Relaxed structures: Sr2Au4ZnAgAl4

Hydrostatic pressure was applied to Sr2Au4ZnAgAl4. The atoms and the lattice relaxed at each pressure.

Sr2Au4ZnAgAl4 (C2/m), relaxed in BEEF-vdW (VASP):
{"group": "C2/m", "cell": {"a": 16.955, "b": 4.479, "c": 7.75, "beta": 117.12}, "sites": [["Ag", "2d", 0, 0.5, 0.5], ["Al", "4i", 0.0814, 0, 0.7475], ["Al", "4i", 0.0849, 0.5, 0.2544], ["Au", "4i", 0.1005, 0.5, 0.938], ["Au", "4i", 0.105, 0, 0.436], ["Sr", "4i", 0.2498, 0.5, 0.7523], ["Zn", "2a", 0, 0, 0]]}

Sr2Au4ZnAgAl4 (C2/m), relaxed in r2SCAN+D4 (our DFT code):
{"group": "C2/m", "cell": {"a": 16.723, "b": 4.394, "c": 7.591, "beta": 116.87}, "sites": [["Ag", "2d", 0, 0.5, 0.5], ["Al", "4i", 0.0807, 0, 0.7474], ["Al", "4i", 0.0845, 0.5, 0.2542], ["Au", "4i", 0.0981, 0.5, 0.9358], ["Au", "4i", 0.103, 0, 0.434], ["Sr", "4i", 0.2499, 0.5, 0.7522], ["Zn", "2a", 0, 0, 0]]}

Sr2Au4ZnAgAl4 (C2/m), relaxed in WC (SIESTA):
{"group": "C2/m", "cell": {"a": 16.556, "b": 4.42, "c": 7.644, "beta": 117.27}, "sites": [["Ag", "2d", 0, 0.5, 0.5], ["Al", "4i", 0.0829, 0, 0.7493], ["Al", "4i", 0.0885, 0.5, 0.2588], ["Au", "4i", 0.0977, 0.5, 0.9361], ["Au", "4i", 0.1045, 0, 0.4356], ["Sr", "4i", 0.2498, 0.5, 0.7539], ["Zn", "2a", 0, 0, 0]]}

Sr2Au4ZnAgAl4 (C2/m), at 0.5 GPa, relaxed in r2SCAN (our DFT code):
{"group": "C2/m", "cell": {"a": 16.767, "b": 4.395, "c": 7.609, "beta": 116.9}, "sites": [["Ag", "2d", 0, 0.5, 0.5], ["Al", "4i", 0.0811, 0, 0.7474], ["Al", "4i", 0.0844, 0.5, 0.2537], ["Au", "4i", 0.0979, 0.5, 0.9354], ["Au", "4i", 0.1025, 0, 0.4334], ["Sr", "4i", 0.2499, 0.5, 0.7521], ["Zn", "2a", 0, 0, 0]]}

Sr2Au4ZnAgAl4 (C2/m), at 0.5 GPa, relaxed in PBEsol (our DFT code):
{"group": "C2/m", "cell": {"a": 16.541, "b": 4.382, "c": 7.584, "beta": 117.17}, "sites": [["Ag", "2d", 0, 0.5, 0.5], ["Al", "4i", 0.0817, 0, 0.7477], ["Al", "4i", 0.0866, 0.5, 0.2566], ["Au", "4i", 0.0979, 0.5, 0.9355], ["Au", "4i", 0.1037, 0, 0.4349], ["Sr", "4i", 0.2499, 0.5, 0.7533], ["Zn", "2a", 0, 0, 0]]}

Sr2Au4ZnAgAl4 (C2/m), at 0.5 GPa, relaxed in r2SCAN+D4 (our DFT code):
{"group": "C2/m", "cell": {"a": 16.669, "b": 4.387, "c": 7.581, "beta": 116.93}, "sites": [["Ag", "2d", 0, 0.5, 0.5], ["Al", "4i", 0.0809, 0, 0.7476], ["Al", "4i", 0.0847, 0.5, 0.2543], ["Au", "4i", 0.0984, 0.5, 0.9361], ["Au", "4i", 0.1033, 0, 0.4343], ["Sr", "4i", 0.2499, 0.5, 0.7524], ["Zn", "2a", 0, 0, 0]]}

Sr2Au4ZnAgAl4 (C2/m), at 0.5 GPa, relaxed in HSE06 (our DFT code):
{"group": "C2/m", "cell": {"a": 16.812, "b": 4.414, "c": 7.648, "beta": 116.95}, "sites": [["Ag", "2a", 0, 0, 0], ["Al", "4i", 0.0823, 0.5, 0.2481], ["Al", "4i", 0.0871, 0, 0.7574], ["Au", "4i", 0.0958, 0, 0.434], ["Au", "4i", 0.1017, 0.5, 0.9328], ["Sr", "4i", 0.2499, 0, 0.2531], ["Zn", "2d", 0, 0.5, 0.5]]}

Sr2Au4ZnAgAl4 (C2/m), at 1 GPa, relaxed in r2SCAN (our DFT code):
{"group": "C2/m", "cell": {"a": 16.714, "b": 4.388, "c": 7.598, "beta": 116.95}, "sites": [["Ag", "2d", 0, 0.5, 0.5], ["Al", "4i", 0.0812, 0, 0.7476], ["Al", "4i", 0.0845, 0.5, 0.2538], ["Au", "4i", 0.0981, 0.5, 0.9357], ["Au", "4i", 0.1028, 0, 0.4337], ["Sr", "4i", 0.2499, 0.5, 0.7522], ["Zn", "2a", 0, 0, 0]]}

Sr2Au4ZnAgAl4 (C2/m), at 1 GPa, relaxed in PBEsol (our DFT code):
{"group": "C2/m", "cell": {"a": 16.486, "b": 4.375, "c": 7.573, "beta": 117.22}, "sites": [["Ag", "2a", 0, 0, 0], ["Al", "4i", 0.0819, 0.5, 0.2478], ["Al", "4i", 0.0869, 0, 0.7569], ["Au", "4i", 0.0981, 0, 0.4357], ["Au", "4i", 0.1041, 0.5, 0.9353], ["Sr", "4i", 0.2499, 0, 0.2535], ["Zn", "2d", 0, 0.5, 0.5]]}

Sr2Au4ZnAgAl4 (C2/m), at 1 GPa, relaxed in r2SCAN+D4 (our DFT code):
{"group": "C2/m", "cell": {"a": 16.618, "b": 4.38, "c": 7.57, "beta": 116.98}, "sites": [["Ag", "2d", 0, 0.5, 0.5], ["Al", "4i", 0.081, 0, 0.7477], ["Al", "4i", 0.0848, 0.5, 0.2545], ["Au", "4i", 0.0987, 0.5, 0.9363], ["Au", "4i", 0.1036, 0, 0.4346], ["Sr", "4i", 0.2499, 0.5, 0.7525], ["Zn", "2a", 0, 0, 0]]}

Sr2Au4ZnAgAl4 (C2/m), at 1 GPa, relaxed in HSE06 (our DFT code):
{"group": "C2/m", "cell": {"a": 16.755, "b": 4.407, "c": 7.636, "beta": 117.0}, "sites": [["Ag", "2d", 0, 0.5, 0.5], ["Al", "4i", 0.0825, 0, 0.7482], ["Al", "4i", 0.0873, 0.5, 0.2575], ["Au", "4i", 0.0961, 0.5, 0.9342], ["Au", "4i", 0.102, 0, 0.4331], ["Sr", "4i", 0.2499, 0.5, 0.7533], ["Zn", "2a", 0, 0, 0]]}

Sr2Au4ZnAgAl4 (C2/m), at 2 GPa, relaxed in r2SCAN (our DFT code):
{"group": "C2/m", "cell": {"a": 16.613, "b": 4.376, "c": 7.576, "beta": 117.05}, "sites": [["Ag", "2d", 0, 0.5, 0.5], ["Al", "4i", 0.0815, 0, 0.7478], ["Al", "4i", 0.0849, 0.5, 0.2541], ["Au", "4i", 0.0987, 0.5, 0.9361], ["Au", "4i", 0.1034, 0, 0.4343], ["Sr", "4i", 0.2499, 0.5, 0.7524], ["Zn", "2a", 0, 0, 0]]}

Sr2Au4ZnAgAl4 (C2/m), at 2 GPa, relaxed in PBEsol (our DFT code):
{"group": "C2/m", "cell": {"a": 16.379, "b": 4.363, "c": 7.553, "beta": 117.33}, "sites": [["Ag", "2d", 0, 0.5, 0.5], ["Al", "4i", 0.0821, 0, 0.7481], ["Al", "4i", 0.0875, 0.5, 0.2574], ["Au", "4i", 0.0986, 0.5, 0.9362], ["Au", "4i", 0.1048, 0, 0.4361], ["Sr", "4i", 0.25, 0.5, 0.754], ["Zn", "2a", 0, 0, 0]]}

Sr2Au4ZnAgAl4 (C2/m), at 2 GPa, relaxed in BEEF-vdW (VASP):
{"group": "C2/m", "cell": {"a": 16.703, "b": 4.446, "c": 7.698, "beta": 117.35}, "sites": [["Ag", "2d", 0, 0.5, 0.5], ["Al", "4i", 0.0821, 0, 0.7483], ["Al", "4i", 0.0861, 0.5, 0.2554], ["Au", "4i", 0.1014, 0.5, 0.9389], ["Au", "4i", 0.1064, 0, 0.4375], ["Sr", "4i", 0.2499, 0.5, 0.7531], ["Zn", "2a", 0, 0, 0]]}

Sr2Au4ZnAgAl4 (C2/m), at 2 GPa, relaxed in r2SCAN+D4 (our DFT code):
{"group": "C2/m", "cell": {"a": 16.52, "b": 4.368, "c": 7.549, "beta": 117.07}, "sites": [["Ag", "2d", 0, 0.5, 0.5], ["Al", "4i", 0.0813, 0, 0.7479], ["Al", "4i", 0.0852, 0.5, 0.2547], ["Au", "4i", 0.0992, 0.5, 0.9367], ["Au", "4i", 0.1042, 0, 0.4352], ["Sr", "4i", 0.2499, 0.5, 0.7528], ["Zn", "2a", 0, 0, 0]]}

Sr2Au4ZnAgAl4 (C2/m), at 2 GPa, relaxed in HSE06 (our DFT code):
{"group": "C2/m", "cell": {"a": 16.647, "b": 4.393, "c": 7.612, "beta": 117.1}, "sites": [["Ag", "2d", 0, 0.5, 0.5], ["Al", "4i", 0.0827, 0, 0.7485], ["Al", "4i", 0.0878, 0.5, 0.258], ["Au", "4i", 0.0966, 0.5, 0.9347], ["Au", "4i", 0.1027, 0, 0.4338], ["Sr", "4i", 0.2499, 0.5, 0.7537], ["Zn", "2a", 0, 0, 0]]}

Sr2Au4ZnAgAl4 (C2/m), at 2 GPa, relaxed in WC (SIESTA):
{"group": "C2/m", "cell": {"a": 16.336, "b": 4.397, "c": 7.596, "beta": 117.48}, "sites": [["Ag", "2d", 0, 0.5, 0.5], ["Al", "4i", 0.0832, 0, 0.7498], ["Al", "4i", 0.0897, 0.5, 0.2598], ["Au", "4i", 0.0986, 0.5, 0.9368], ["Au", "4i", 0.106, 0, 0.4371], ["Sr", "4i", 0.2497, 0.5, 0.7549], ["Zn", "2a", 0, 0, 0]]}
